Relaxed structures: Rb3Ca2Cl7

In Rb3Ca2Cl7, every Rb atom was replaced by Na, K or Cs. Each began in the structure of Rb3Ca2Cl7, and the atoms and the lattice relaxed within its symmetry.

Rb3Ca2Cl7 (I4/mmm), unstable to distortion according to a learned potential, relaxed in revPBE+D3(BJ) (Quantum ESPRESSO):
{"group": "I4/mmm", "cell": {"a": 5.358, "c": 27.248}, "sites": [["Ca", "4e", 0, 0, 0.0998], ["Cl", "2a", 0, 0, 0], ["Cl", "4e", 0, 0, 0.1985], ["Cl", "8g", 0, 0.5, 0.0962], ["Rb", "2b", 0, 0, 0.5], ["Rb", "4e", 0, 0, 0.3169]]}

K3Ca2Cl7 (I4/mmm), unstable to distortion according to a learned potential, relaxed in revPBE+D3(BJ) (Quantum ESPRESSO):
{"group": "I4/mmm", "cell": {"a": 5.32, "c": 26.454}, "sites": [["Ca", "4e", 0, 0, 0.1022], ["Cl", "2a", 0, 0, 0], ["Cl", "4e", 0, 0, 0.2029], ["Cl", "8g", 0, 0.5, 0.0977], ["K", "2b", 0, 0, 0.5], ["K", "4e", 0, 0, 0.3176]]}

Cs3Ca2Cl7 (I4/mmm), relaxed in PBEsol (VASP):
{"group": "I4/mmm", "cell": {"a": 5.345, "c": 27.618}, "sites": [["Ca", "4e", 0, 0, 0.098], ["Cl", "2a", 0, 0, 0], ["Cl", "4e", 0, 0, 0.1947], ["Cl", "8g", 0, 0.5, 0.0951], ["Cs", "2b", 0, 0, 0.5], ["Cs", "4e", 0, 0, 0.3174]]}

Cs3Ca2Cl7 (I4/mmm), held on the lattice of Rb3Ca2Cl7, relaxed in PBEsol (VASP):
{"group": "I4/mmm", "cell": {"a": 5.311, "c": 26.788}, "sites": [["Ca", "4e", 0, 0, 0.0989], ["Cl", "2a", 0, 0, 0], ["Cl", "4e", 0, 0, 0.197], ["Cl", "8g", 0, 0.5, 0.0948], ["Cs", "2b", 0, 0, 0.5], ["Cs", "4e", 0, 0, 0.3185]]}
